Relaxed structures: Fe3Pt

Biaxial strain was applied to Fe3Pt in the (110) plane. Positive strain is tensile. The atoms and the rest of the lattice relaxed, so that the only stress is the imposed one.

Fe3Pt (Pm-3m), spin-polarized, relaxed in TM (VASP):
{"group": "Pm-3m", "cell": {"a": 3.695}, "sites": [["Fe", "3c", 0, 0.5, 0.5], ["Pt", "1a", 0, 0, 0]]}

Fe3Pt (Pm-3m), -2.4% biaxial strain in the (110) plane, spin-polarized, relaxed in r2SCAN (our DFT code):
{"group": "Cmmm", "cell": {"a": 5.169, "b": 5.52, "c": 3.655}, "sites": [["Fe", "2b", 0, 0.5, 0], ["Fe", "4f", 0.25, 0.25, 0.5], ["Pt", "2a", 0, 0, 0]]}

Fe3Pt (Pm-3m), -2.4% biaxial strain in the (110) plane, spin-polarized, relaxed in PBEsol (our DFT code):
{"group": "Cmmm", "cell": {"a": 5.069, "b": 5.308, "c": 3.585}, "sites": [["Fe", "2b", 0, 0.5, 0], ["Fe", "4f", 0.25, 0.25, 0.5], ["Pt", "2a", 0, 0, 0]]}

Fe3Pt (Pm-3m), -2.4% biaxial strain in the (110) plane, spin-polarized, relaxed in r2SCAN+rVV10 (our DFT code):
{"group": "Cmmm", "cell": {"a": 5.149, "b": 5.494, "c": 3.641}, "sites": [["Fe", "2b", 0, 0.5, 0], ["Fe", "4f", 0.25, 0.25, 0.5], ["Pt", "2a", 0, 0, 0]]}

Fe3Pt (Pm-3m), -2.4% biaxial strain in the (110) plane, spin-polarized, relaxed in TM (VASP):
{"group": "Cmmm", "cell": {"a": 5.1, "b": 5.431, "c": 3.606}, "sites": [["Fe", "2b", 0, 0.5, 0], ["Fe", "4f", 0.25, 0.25, 0.5], ["Pt", "2a", 0, 0, 0]]}

Fe3Pt (Pm-3m), -2.4% biaxial strain in the (110) plane, spin-polarized, relaxed in HSE06 (our DFT code) (doubtful: the cells may be in different spin or electronic states, so their differences needn't come from the stated change):
{"group": "Cmmm", "cell": {"a": 5.217, "b": 5.661, "c": 3.689}, "sites": [["Fe", "2b", 0, 0.5, 0], ["Fe", "4f", 0.25, 0.25, 0.5], ["Pt", "2a", 0, 0, 0]]}

Fe3Pt (Pm-3m), -1.2% biaxial strain in the (110) plane, spin-polarized, relaxed in r2SCAN (our DFT code):
{"group": "Cmmm", "cell": {"a": 5.232, "b": 5.437, "c": 3.7}, "sites": [["Fe", "2b", 0, 0.5, 0], ["Fe", "4f", 0.25, 0.25, 0.5], ["Pt", "2a", 0, 0, 0]]}

Fe3Pt (Pm-3m), -1.2% biaxial strain in the (110) plane, spin-polarized, relaxed in PBEsol (our DFT code):
{"group": "Cmmm", "cell": {"a": 5.132, "b": 5.246, "c": 3.629}, "sites": [["Fe", "2b", 0, 0.5, 0], ["Fe", "4f", 0.25, 0.25, 0.5], ["Pt", "2a", 0, 0, 0]]}

Fe3Pt (Pm-3m), -1.2% biaxial strain in the (110) plane, spin-polarized, relaxed in r2SCAN+rVV10 (our DFT code):
{"group": "Cmmm", "cell": {"a": 5.213, "b": 5.412, "c": 3.686}, "sites": [["Fe", "2b", 0, 0.5, 0], ["Fe", "4f", 0.25, 0.25, 0.5], ["Pt", "2a", 0, 0, 0]]}

Fe3Pt (Pm-3m), -1.2% biaxial strain in the (110) plane, spin-polarized, relaxed in TM (VASP):
{"group": "Cmmm", "cell": {"a": 5.162, "b": 5.342, "c": 3.65}, "sites": [["Fe", "2b", 0, 0.5, 0], ["Fe", "4f", 0.25, 0.25, 0.5], ["Pt", "2a", 0, 0, 0]]}

Fe3Pt (Pm-3m), -1.2% biaxial strain in the (110) plane, spin-polarized, relaxed in HSE06 (our DFT code) (doubtful: the cells may be in different spin or electronic states, so their differences needn't come from the stated change):
{"group": "Cmmm", "cell": {"a": 5.281, "b": 5.584, "c": 3.735}, "sites": [["Fe", "2b", 0, 0.5, 0], ["Fe", "4f", 0.25, 0.25, 0.5], ["Pt", "2a", 0, 0, 0]]}

Fe3Pt (Pm-3m), +1.2% biaxial strain in the (110) plane, spin-polarized, relaxed in r2SCAN (our DFT code):
{"group": "Cmmm", "cell": {"a": 5.151, "b": 5.359, "c": 3.79}, "sites": [["Fe", "2b", 0, 0.5, 0], ["Fe", "4f", 0.25, 0.25, 0.5], ["Pt", "2a", 0, 0, 0]]}

Fe3Pt (Pm-3m), +1.2% biaxial strain in the (110) plane, spin-polarized, relaxed in PBEsol (our DFT code):
{"group": "Cmmm", "cell": {"a": 5.144, "b": 5.256, "c": 3.717}, "sites": [["Fe", "2b", 0, 0.5, 0], ["Fe", "4f", 0.25, 0.25, 0.5], ["Pt", "2a", 0, 0, 0]]}

Fe3Pt (Pm-3m), +1.2% biaxial strain in the (110) plane, spin-polarized, relaxed in r2SCAN+rVV10 (our DFT code):
{"group": "Cmmm", "cell": {"a": 5.136, "b": 5.339, "c": 3.775}, "sites": [["Fe", "2b", 0, 0.5, 0], ["Fe", "4f", 0.25, 0.25, 0.5], ["Pt", "2a", 0, 0, 0]]}

Fe3Pt (Pm-3m), +1.2% biaxial strain in the (110) plane, spin-polarized, relaxed in TM (VASP):
{"group": "Cmmm", "cell": {"a": 5.14, "b": 5.288, "c": 3.739}, "sites": [["Fe", "2b", 0, 0.5, 0], ["Fe", "4f", 0.25, 0.25, 0.5], ["Pt", "2a", 0, 0, 0]]}

Fe3Pt (Pm-3m), +1.2% biaxial strain in the (110) plane, spin-polarized, relaxed in HSE06 (our DFT code) (doubtful: the cells may be in different spin or electronic states, so their differences needn't come from the stated change):
{"group": "Cmmm", "cell": {"a": 5.183, "b": 5.41, "c": 3.825}, "sites": [["Fe", "2b", 0, 0.5, 0], ["Fe", "4f", 0.25, 0.25, 0.5], ["Pt", "2a", 0, 0, 0]]}

Fe3Pt (Pm-3m), +2.4% biaxial strain in the (110) plane, spin-polarized, relaxed in r2SCAN (our DFT code):
{"group": "Cmmm", "cell": {"a": 5.099, "b": 5.423, "c": 3.835}, "sites": [["Fe", "2b", 0, 0.5, 0], ["Fe", "4f", 0.25, 0.25, 0.5], ["Pt", "2a", 0, 0, 0]]}

Fe3Pt (Pm-3m), +2.4% biaxial strain in the (110) plane, spin-polarized, relaxed in PBEsol (our DFT code):
{"group": "Cmmm", "cell": {"a": 5.094, "b": 5.319, "c": 3.761}, "sites": [["Fe", "2b", 0, 0.5, 0], ["Fe", "4f", 0.25, 0.25, 0.5], ["Pt", "2a", 0, 0, 0]]}

Fe3Pt (Pm-3m), +2.4% biaxial strain in the (110) plane, spin-polarized, relaxed in r2SCAN+rVV10 (our DFT code):
{"group": "Cmmm", "cell": {"a": 5.084, "b": 5.403, "c": 3.82}, "sites": [["Fe", "2b", 0, 0.5, 0], ["Fe", "4f", 0.25, 0.25, 0.5], ["Pt", "2a", 0, 0, 0]]}

Fe3Pt (Pm-3m), +2.4% biaxial strain in the (110) plane, spin-polarized, relaxed in TM (VASP):
{"group": "Cmmm", "cell": {"a": 5.079, "b": 5.351, "c": 3.783}, "sites": [["Fe", "2b", 0, 0.5, 0], ["Fe", "4f", 0.25, 0.25, 0.5], ["Pt", "2a", 0, 0, 0]]}

Fe3Pt (Pm-3m), +2.4% biaxial strain in the (110) plane, spin-polarized, relaxed in HSE06 (our DFT code) (doubtful: the cells may be in different spin or electronic states, so their differences needn't come from the stated change):
{"group": "Cmmm", "cell": {"a": 5.141, "b": 5.474, "c": 3.871}, "sites": [["Fe", "2b", 0, 0.5, 0], ["Fe", "4f", 0.25, 0.25, 0.5], ["Pt", "2a", 0, 0, 0]]}

Fe3Pt (Pm-3m), +2.4% biaxial strain in the (110) plane, other dimensions held, spin-polarized, relaxed in r2SCAN (our DFT code):
{"group": "Cmmm", "cell": {"a": 5.296, "b": 5.423, "c": 3.835}, "sites": [["Fe", "2b", 0, 0.5, 0], ["Fe", "4f", 0.25, 0.25, 0.5], ["Pt", "2a", 0, 0, 0]]}

Fe3Pt (Pm-3m), +2.4% biaxial strain in the (110) plane, other dimensions held, spin-polarized, relaxed in PBEsol (our DFT code):
{"group": "Cmmm", "cell": {"a": 5.194, "b": 5.319, "c": 3.761}, "sites": [["Fe", "2b", 0, 0.5, 0], ["Fe", "4f", 0.25, 0.25, 0.5], ["Pt", "2a", 0, 0, 0]]}

Fe3Pt (Pm-3m), +2.4% biaxial strain in the (110) plane, other dimensions held, spin-polarized, relaxed in r2SCAN+rVV10 (our DFT code):
{"group": "Cmmm", "cell": {"a": 5.276, "b": 5.403, "c": 3.82}, "sites": [["Fe", "2b", 0, 0.5, 0], ["Fe", "4f", 0.25, 0.25, 0.5], ["Pt", "2a", 0, 0, 0]]}

Fe3Pt (Pm-3m), +2.4% biaxial strain in the (110) plane, other dimensions held, spin-polarized, relaxed in TM (VASP):
{"group": "Cmmm", "cell": {"a": 5.225, "b": 5.351, "c": 3.783}, "sites": [["Fe", "2b", 0, 0.5, 0], ["Fe", "4f", 0.25, 0.25, 0.5], ["Pt", "2a", 0, 0, 0]]}

Fe3Pt (Pm-3m), +2.4% biaxial strain in the (110) plane, other dimensions held, spin-polarized, relaxed in HSE06 (our DFT code) (doubtful: the cells may be in different spin or electronic states, so their differences needn't come from the stated change):
{"group": "Cmmm", "cell": {"a": 5.346, "b": 5.474, "c": 3.871}, "sites": [["Fe", "2b", 0, 0.5, 0], ["Fe", "4f", 0.25, 0.25, 0.5], ["Pt", "2a", 0, 0, 0]]}
